Relaxed structures: Sr4SeTe3

A uniaxial stress strained Sr4SeTe3 along [100]. Positive strain is tensile. Indices refer to the conventional cell of the ordered crystal (Cmmm). On the cubic axes of the simpler crystal in which Se and Te aren't told apart, [100] is of the type <110>. The atoms and the rest of the lattice relaxed, so that the only stress is the imposed one.

Sr4SeTe3 (Cmmm), relaxed in HSE06 (VASP):
{"group": "Cmmm", "cell": {"a": 9.331, "b": 13.186, "c": 4.659}, "sites": [["Se", "2d", 0, 0, 0.5], ["Sr", "4g", 0.2401, 0, 0], ["Sr", "4j", 0, 0.2446, 0.5], ["Te", "2c", 0, 0.5, 0.5], ["Te", "4e", 0.25, 0.25, 0]]}

Sr4SeTe3 (Cmmm), -2.4% uniaxial strain along [100], relaxed in HSE06 (VASP):
{"group": "Cmmm", "cell": {"a": 9.106, "b": 13.209, "c": 4.713}, "sites": [["Se", "2d", 0, 0, 0.5], ["Sr", "4g", 0.2402, 0, 0], ["Sr", "4j", 0, 0.2443, 0.5], ["Te", "2c", 0, 0.5, 0.5], ["Te", "4e", 0.25, 0.25, 0]]}

Sr4SeTe3 (Cmmm), -2.4% uniaxial strain along [100], relaxed in PBEsol (ABINIT):
{"group": "Cmmm", "cell": {"a": 8.987, "b": 13.03, "c": 4.657}, "sites": [["Se", "2d", 0, 0, 0.5], ["Sr", "4g", 0.2398, 0, 0], ["Sr", "4j", 0, 0.2443, 0.5], ["Te", "2c", 0, 0.5, 0.5], ["Te", "4e", 0.25, 0.25, 0]]}

Sr4SeTe3 (Cmmm), -2.4% uniaxial strain along [100], relaxed in r2SCAN (VASP):
{"group": "Cmmm", "cell": {"a": 9.123, "b": 13.23, "c": 4.723}, "sites": [["Se", "2d", 0, 0, 0.5], ["Sr", "4g", 0.2402, 0, 0], ["Sr", "4j", 0, 0.2443, 0.5], ["Te", "2c", 0, 0.5, 0.5], ["Te", "4e", 0.25, 0.25, 0]]}

Sr4SeTe3 (Cmmm), -1.2% uniaxial strain along [100], relaxed in HSE06 (VASP):
{"group": "Cmmm", "cell": {"a": 9.218, "b": 13.199, "c": 4.686}, "sites": [["Se", "2d", 0, 0, 0.5], ["Sr", "4g", 0.2402, 0, 0], ["Sr", "4j", 0, 0.2445, 0.5], ["Te", "2c", 0, 0.5, 0.5], ["Te", "4e", 0.25, 0.25, 0]]}

Sr4SeTe3 (Cmmm), -1.2% uniaxial strain along [100], relaxed in PBEsol (ABINIT):
{"group": "Cmmm", "cell": {"a": 9.098, "b": 13.023, "c": 4.629}, "sites": [["Se", "2d", 0, 0, 0.5], ["Sr", "4g", 0.2395, 0, 0], ["Sr", "4j", 0, 0.2447, 0.5], ["Te", "2c", 0, 0.5, 0.5], ["Te", "4e", 0.25, 0.25, 0]]}

Sr4SeTe3 (Cmmm), -1.2% uniaxial strain along [100], relaxed in r2SCAN (VASP):
{"group": "Cmmm", "cell": {"a": 9.235, "b": 13.221, "c": 4.695}, "sites": [["Se", "2d", 0, 0, 0.5], ["Sr", "4g", 0.2401, 0, 0], ["Sr", "4j", 0, 0.2445, 0.5], ["Te", "2c", 0, 0.5, 0.5], ["Te", "4e", 0.25, 0.25, 0]]}

Sr4SeTe3 (Cmmm), +1.2% uniaxial strain along [100], relaxed in HSE06 (VASP):
{"group": "Cmmm", "cell": {"a": 9.442, "b": 13.174, "c": 4.634}, "sites": [["Se", "2d", 0, 0, 0.5], ["Sr", "4g", 0.2401, 0, 0], ["Sr", "4j", 0, 0.2448, 0.5], ["Te", "2c", 0, 0.5, 0.5], ["Te", "4e", 0.25, 0.25, 0]]}

Sr4SeTe3 (Cmmm), +1.2% uniaxial strain along [100], relaxed in PBEsol (ABINIT):
{"group": "Cmmm", "cell": {"a": 9.319, "b": 13.006, "c": 4.575}, "sites": [["Se", "2d", 0, 0, 0.5], ["Sr", "4g", 0.2395, 0, 0], ["Sr", "4j", 0, 0.2451, 0.5], ["Te", "2c", 0, 0.5, 0.5], ["Te", "4e", 0.25, 0.25, 0]]}

Sr4SeTe3 (Cmmm), +1.2% uniaxial strain along [100], relaxed in r2SCAN (VASP):
{"group": "Cmmm", "cell": {"a": 9.46, "b": 13.198, "c": 4.644}, "sites": [["Se", "2d", 0, 0, 0.5], ["Sr", "4g", 0.24, 0, 0], ["Sr", "4j", 0, 0.2447, 0.5], ["Te", "2c", 0, 0.5, 0.5], ["Te", "4e", 0.25, 0.25, 0]]}

Sr4SeTe3 (Cmmm), +2.4% uniaxial strain along [100], relaxed in HSE06 (VASP):
{"group": "Cmmm", "cell": {"a": 9.554, "b": 13.159, "c": 4.61}, "sites": [["Se", "2d", 0, 0, 0.5], ["Sr", "4g", 0.2401, 0, 0], ["Sr", "4j", 0, 0.2449, 0.5], ["Te", "2c", 0, 0.5, 0.5], ["Te", "4e", 0.25, 0.25, 0]]}

Sr4SeTe3 (Cmmm), +2.4% uniaxial strain along [100], relaxed in PBEsol (ABINIT):
{"group": "Cmmm", "cell": {"a": 9.429, "b": 12.995, "c": 4.549}, "sites": [["Se", "2d", 0, 0, 0.5], ["Sr", "4g", 0.2395, 0, 0], ["Sr", "4j", 0, 0.2452, 0.5], ["Te", "2c", 0, 0.5, 0.5], ["Te", "4e", 0.25, 0.25, 0]]}

Sr4SeTe3 (Cmmm), +2.4% uniaxial strain along [100], relaxed in r2SCAN (VASP):
{"group": "Cmmm", "cell": {"a": 9.572, "b": 13.184, "c": 4.62}, "sites": [["Se", "2d", 0, 0, 0.5], ["Sr", "4g", 0.24, 0, 0], ["Sr", "4j", 0, 0.2448, 0.5], ["Te", "2c", 0, 0.5, 0.5], ["Te", "4e", 0.25, 0.25, 0]]}

Sr4SeTe3 (Cmmm), +2.4% uniaxial strain along [100], other dimensions held, relaxed in HSE06 (VASP):
{"group": "Cmmm", "cell": {"a": 9.554, "b": 13.187, "c": 4.66}, "sites": [["Se", "2d", 0, 0, 0.5], ["Sr", "4g", 0.2403, 0, 0], ["Sr", "4j", 0, 0.2447, 0.5], ["Te", "2c", 0, 0.5, 0.5], ["Te", "4e", 0.25, 0.25, 0]]}

Sr4SeTe3 (Cmmm), +2.4% uniaxial strain along [100], other dimensions held, relaxed in PBEsol (ABINIT):
{"group": "Cmmm", "cell": {"a": 9.429, "b": 13.015, "c": 4.6}, "sites": [["Se", "2d", 0, 0, 0.5], ["Sr", "4g", 0.2398, 0, 0], ["Sr", "4j", 0, 0.2449, 0.5], ["Te", "2c", 0, 0.5, 0.5], ["Te", "4e", 0.25, 0.25, 0]]}

Sr4SeTe3 (Cmmm), +2.4% uniaxial strain along [100], other dimensions held, relaxed in r2SCAN (VASP):
{"group": "Cmmm", "cell": {"a": 9.572, "b": 13.21, "c": 4.669}, "sites": [["Se", "2d", 0, 0, 0.5], ["Sr", "4g", 0.2402, 0, 0], ["Sr", "4j", 0, 0.2447, 0.5], ["Te", "2c", 0, 0.5, 0.5], ["Te", "4e", 0.25, 0.25, 0]]}
